Relaxed structures: Au4In7Sn

In Au4In7Sn, every Au atom was replaced by Cu or Ag. Each began in the structure of Au4In7Sn, and the atoms and the lattice relaxed within its symmetry.

Cu4In7Sn (P-43m), held on the lattice of Au4In7Sn, relaxed in PBE (Quantum ESPRESSO):
{"group": "P-43m", "cell": {"a": 6.668}, "sites": [["Cu", "4e", 0.2532, 0.2532, 0.2532], ["In", "1a", 0, 0, 0], ["In", "3c", 0, 0.5, 0.5], ["In", "3d", 0, 0, 0.5], ["Sn", "1b", 0.5, 0.5, 0.5]]}
